Relaxed structures: PuTe

In PuTe, every Te atom was replaced by S or Se. Each began in the structure of PuTe, and the atoms and the lattice relaxed within its symmetry.

PuTe (Pm-3m), spin-polarized, relaxed in PBEsol (our DFT code):
{"group": "Pm-3m", "cell": {"a": 3.73}, "sites": [["Pu", "1a", 0, 0, 0], ["Te", "1b", 0.5, 0.5, 0.5]]}

PuTe (Pm-3m), spin-polarized, relaxed in LDA (VASP):
{"group": "Pm-3m", "cell": {"a": 3.678}, "sites": [["Pu", "1a", 0, 0, 0], ["Te", "1b", 0.5, 0.5, 0.5]]}

PuTe (Pm-3m), spin-polarized, relaxed in mBEEF (VASP):
{"group": "Pm-3m", "cell": {"a": 3.758}, "sites": [["Pu", "1a", 0, 0, 0], ["Te", "1b", 0.5, 0.5, 0.5]]}

PuTe (Pm-3m), spin-polarized, relaxed in HSE06 (our DFT code):
{"group": "Pm-3m", "cell": {"a": 3.86}, "sites": [["Pu", "1a", 0, 0, 0], ["Te", "1b", 0.5, 0.5, 0.5]]}

PuS (Pm-3m), spin-polarized, relaxed in LDA (VASP):
{"group": "Pm-3m", "cell": {"a": 3.323}, "sites": [["Pu", "1a", 0, 0, 0], ["S", "1b", 0.5, 0.5, 0.5]]}

PuS (Pm-3m), spin-polarized, relaxed in mBEEF (VASP):
{"group": "Pm-3m", "cell": {"a": 3.433}, "sites": [["Pu", "1a", 0, 0, 0], ["S", "1b", 0.5, 0.5, 0.5]]}

PuS (Pm-3m), spin-polarized, relaxed in HSE06 (our DFT code):
{"group": "Pm-3m", "cell": {"a": 3.472}, "sites": [["Pu", "1a", 0, 0, 0], ["S", "1b", 0.5, 0.5, 0.5]]}

PuSe (Pm-3m), spin-polarized, relaxed in LDA (VASP):
{"group": "Pm-3m", "cell": {"a": 3.462}, "sites": [["Pu", "1a", 0, 0, 0], ["Se", "1b", 0.5, 0.5, 0.5]]}

PuSe (Pm-3m), spin-polarized, relaxed in mBEEF (VASP):
{"group": "Pm-3m", "cell": {"a": 3.56}, "sites": [["Pu", "1a", 0, 0, 0], ["Se", "1b", 0.5, 0.5, 0.5]]}

PuSe (Pm-3m), spin-polarized, relaxed in HSE06 (our DFT code):
{"group": "Pm-3m", "cell": {"a": 3.616}, "sites": [["Pu", "1a", 0, 0, 0], ["Se", "1b", 0.5, 0.5, 0.5]]}
